Relaxed structures: Hf2Ti2CN3

Shear strain was applied to Hf2Ti2CN3 between [010] and [001]. The strain is the decrease of the right angle between them, in hundredths of a radian. Indices refer to the conventional cell of the ordered crystal (Pmm2). Only the atoms relaxed in the strained cells.

Hf2Ti2CN3 (Pmm2), +1.8% shear strain between [010] and [001], relaxed in PBE (VASP):
{"group": "Pm", "cell": {"a": 4.454, "b": 3.136, "c": 6.252, "beta": 91.03}, "sites": [["C", "1a", 0.5005, 0, 0.5064], ["Hf", "1a", 0.0011, 0, 0.5102], ["Hf", "1b", 0.4987, 0.5, 0.2463], ["N", "1a", 0.5002, 0, 0.9936], ["N", "1b", 0.0008, 0.5, 0.7592], ["N", "1b", 0.9989, 0.5, 0.2428], ["Ti", "1a", 0.9975, 0, 0.9905], ["Ti", "1b", 0.5023, 0.5, 0.7511]]}

Hf2Ti2CN3 (Pmm2), +3.6% shear strain between [010] and [001], relaxed in PBE (VASP):
{"group": "Pm", "cell": {"a": 4.454, "b": 3.136, "c": 6.252, "beta": 92.06}, "sites": [["C", "1a", 0.5011, 0, 0.5063], ["Hf", "1a", 0.0022, 0, 0.5103], ["Hf", "1b", 0.4974, 0.5, 0.2461], ["N", "1a", 0.5003, 0, 0.9935], ["N", "1b", 0.0016, 0.5, 0.7593], ["N", "1b", 0.9978, 0.5, 0.2428], ["Ti", "1a", 0.995, 0, 0.9905], ["Ti", "1b", 0.5046, 0.5, 0.7511]]}

Hf2Ti2CN3 (Pmm2), +5.4% shear strain between [010] and [001], relaxed in PBE (VASP):
{"group": "Pm", "cell": {"a": 4.455, "b": 3.136, "c": 6.254, "beta": 93.09}, "sites": [["C", "1a", 0.5016, 0, 0.5061], ["Hf", "1a", 0.0034, 0, 0.5104], ["Hf", "1b", 0.496, 0.5, 0.246], ["N", "1a", 0.5005, 0, 0.9935], ["N", "1b", 0.0025, 0.5, 0.7594], ["N", "1b", 0.9967, 0.5, 0.2429], ["Ti", "1a", 0.9925, 0, 0.9906], ["Ti", "1b", 0.5069, 0.5, 0.7511]]}
